Crystal record: LiZnPTe3Se (P1)

This crystal was derived from LiZnPS4 (I-4) by replacing S by Te, then replacing 25% of the Te by Se in an ordered pattern.

How was it computed?
The geometry is from PBEsol (GPAW, 500 eV cutoff). Single-point runs followed with the hybrid HSEsol (VASP). Values from the machine-learned potential PET-OMAD-S follow a separate relaxation.

Computing times, on virtual CPUs of a shared Intel Xeon server
Method | k-points | One run
PBEsol (GPAW) | 5×5×5 | 2.4 min on 2 CPUs
r2SCAN (VASP) | 5×5×5 | not given
HSEsol (VASP) | 3×3×3 | not given
PET-OMAD-S | n/a | under 1 s on 1 CPU
One run is the wall time to compute the 7-atom cell from scratch, at fixed geometry with those k-points, plus any analysis of its bands, orbitals and charges, which differs between methods.

Spin-orbit coupling is left out of the properties listed below, though the crystal holds Te. The formation energy's elemental references include orthorhombic P.

What does the calculation predict?
Property | Method and value
Band gap (eV) | PBEsol gives 0.54, HSEsol gives 1.16
Formation energy (eV/atom) | PBEsol gives −0.259, PET-OMAD-S gives −0.262
Volume per atom (Å³) | PBEsol gives 28.29, PET-OMAD-S gives 28.45
Bulk modulus (GPa) | PET-OMAD-S gives 20
Harmonic-mean electron mass (m_e) | PBEsol gives 0.852

In PBEsol the gap is indirect; the valence edge is mainly Te p; the conduction edge is mainly Te p and P s.

What is known of its stability?
At 0 K, PET-OMAD-S finds no imaginary vibration in a supercell of 56 atoms.

Where are the atoms?
data_LiZnPTe3Se
_symmetry_space_group_name_H-M 'P1'
_symmetry_Int_Tables_number 1
_cell_length_a 6.16
_cell_length_b 6.52
_cell_length_c 6.544
_cell_angle_alpha 60.75
_cell_angle_beta 66.38
_cell_angle_gamma 62.47
loop_
_atom_site_label
_atom_site_fract_x
_atom_site_fract_y
_atom_site_fract_z
Li1 0.467 0.4963 0.6111
P1 0.2292 0.2665 0.2299
Se1 0.0828 0.3864 0.9135
Te1 0.9233 0.0946 0.5914
Te2 0.3808 0.5957 0.1728
Te3 0.6227 0.902 0.2593
Zn1 0.0443 0.0084 0.9719